Computed properties of NbTiS4 (P-6m2)

NbTiS4 was derived from MoReSe4 (P-6m2; itself made from MoSe2 by substitution) by replacing Se by S, then replacing Mo by Nb, then replacing Re by Ti.

Structure relaxed by rev-vdW-DF2 in the program VASP. Also run on that structure: r2SCAN (Quantum ESPRESSO).

Computing times, on virtual CPUs of a shared server
Method | k-points | One run
rev-vdW-DF2 (VASP) | 13×13×3 | not given
r2SCAN (Quantum ESPRESSO) | 13×13×3 | 6.4 min on 4 CPUs
One run is the wall time to compute the 6-atom cell from scratch, at fixed geometry with those k-points, plus any analysis of its bands, orbitals and charges, which differs between methods.

The density of states is a broadened average over interpolated bands, and can be 20% or more from the value at the Fermi level itself. The formation energy's elemental references include the S8 molecule.

The crystal is hexagonal (P-6m2). Its primitive cell in fractional coordinates:
a, b, c = 3.326, 3.326, 11.968 Å; α, β, γ = 90°, 90°, 120°
S 0.3333 0.6667 0.6255
S 0.6667 0.3333 0.1308
S 0.3333 0.6667 0.3745
S 0.6667 0.3333 0.8692
Nb 0.3333 0.6667 0
Ti 0.6667 0.3333 0.5

Method | Formation energy (eV/atom) | Volume per atom (Å³) | Density of states at E_F (states/eV per atom)
rev-vdW-DF2 | −1.267 | 19.11 | 0.56
r2SCAN | n/a | n/a | 0.46

It has no band gap in rev-vdW-DF2, and the states at the Fermi level are mainly Nb d and S p.

A sample of this composition has been made, with a cell that fits P-3m1 (Hotje et al., 2005).